Relaxed structures: Sc4Si3

One point defect at a time was put into Sc4Si3: Si vacancy; B interstitial. The perfect cell has 28 atoms. Its lattice was held, and the atoms relaxed.

Sc4Si3 (I-43d), relaxed in PBEsol:
{"group": "I-43d", "cell": {"a": 8.097}, "sites": [["Sc", "16c", 0.0698, 0.0698, 0.0698], ["Si", "12a", 0, 0.25, 0.375]]}

A neutral Si vacancy in Sc4Si3 (I-43d), 28-atom cell, relaxed in r2SCAN:
{"group": "P-4", "cell": {"a": 8.189, "c": 8.189}, "sites": [["Sc", "4h", 0.0639, 0.3192, 0.9424], ["Sc", "4h", 0.0721, 0.1815, 0.3063], ["Sc", "4h", 0.181, 0.5666, 0.5468], ["Sc", "4h", 0.3163, 0.5751, 0.1797], ["Si", "1a", 0, 0, 0], ["Si", "2g", 0, 0.5, 0.2445], ["Si", "4h", 0.1316, 0.2519, 0.624], ["Si", "4h", 0.2536, 0.6239, 0.8638]]}

A neutral Si vacancy in Sc4Si3 (I-43d), 28-atom cell, relaxed in PBEsol:
{"group": "P-4", "cell": {"a": 8.097, "c": 8.097}, "sites": [["Sc", "4h", 0.0653, 0.3201, 0.9439], ["Sc", "4h", 0.073, 0.1803, 0.3058], ["Sc", "4h", 0.1819, 0.5663, 0.5459], ["Sc", "4h", 0.3172, 0.576, 0.1815], ["Si", "1a", 0, 0, 0], ["Si", "2g", 0, 0.5, 0.2451], ["Si", "4h", 0.1294, 0.2513, 0.6246], ["Si", "4h", 0.2533, 0.6241, 0.8642]]}

A neutral B interstitial in Sc4Si3 (I-43d), 28-atom cell, relaxed in r2SCAN:
29
Lattice="0 8.189 0 8.189 0 0 0 0 -8.189" pbc="T T T"
Si 6.19 5.111 -8.159
Si 2.166 7.118 -8.056
Sc 4.921 7.766 -7.771
Sc 3.576 4.742 -7.526
Si 4.171 2.117 -7.176
Sc 6.781 2.573 -6.668
Sc 1.636 1.301 -6.607
B 3.213 7.289 -6.384
Si 1.063 3.973 -6.084
Si 7.222 8.134 -6.115
Sc 6.682 5.513 -5.541
Sc 1.307 6.573 -5.384
Si 3.986 6.018 -5.04
Sc 4.602 0.463 -4.809
Sc 3.542 3.404 -4.6
Si 6.168 3.042 -4.067
Si 2.041 0.993 -3.98
Sc 7.607 0.522 -3.496
Sc 0.591 3.486 -3.462
Si 0.007 6.088 -2.938
Sc 5.567 5.567 -2.57
Sc 2.609 6.663 -2.51
Si 5.13 0.011 -2.171
Si 3.116 4.069 -1.97
Sc 2.659 1.48 -1.43
Sc 5.615 2.603 -1.448
Si 0.035 2 -0.969
Sc 0.61 4.59 -0.483
Sc 7.741 7.578 -0.542

A neutral B interstitial in Sc4Si3 (I-43d), 28-atom cell, relaxed in PBEsol:
29
Lattice="0 8.0966 0 8.0966 0 0 0 0 -8.0966" pbc="T T T"
Si 6.105 5.03 -8.071
Si 2.133 7.043 -7.958
Sc 4.869 7.622 -7.655
Sc 3.513 4.665 -7.453
Si 4.122 2.064 -7.093
Sc 1.582 1.305 -6.553
Sc 6.699 2.548 -6.605
B 3.131 7.354 -6.252
Si 1.049 3.929 -6.016
Si 7.143 8.047 -6.041
Sc 6.615 5.442 -5.478
Sc 1.273 6.489 -5.32
Si 3.971 5.99 -5.017
Sc 4.604 0.5 -4.726
Sc 3.498 3.388 -4.566
Si 2.033 0.966 -3.963
Si 6.095 3.003 -4.022
Sc 7.54 0.516 -3.445
Sc 0.592 3.432 -3.416
Si 0.01 6.01 -2.899
Sc 5.498 5.481 -2.561
Sc 2.593 6.588 -2.48
Si 5.092 8.09 -2.125
Si 3.074 4.007 -1.959
Sc 2.641 1.434 -1.422
Sc 5.547 2.563 -1.427
Si 0.044 1.978 -0.962
Sc 0.601 4.55 -0.483
Sc 7.638 7.485 -0.543
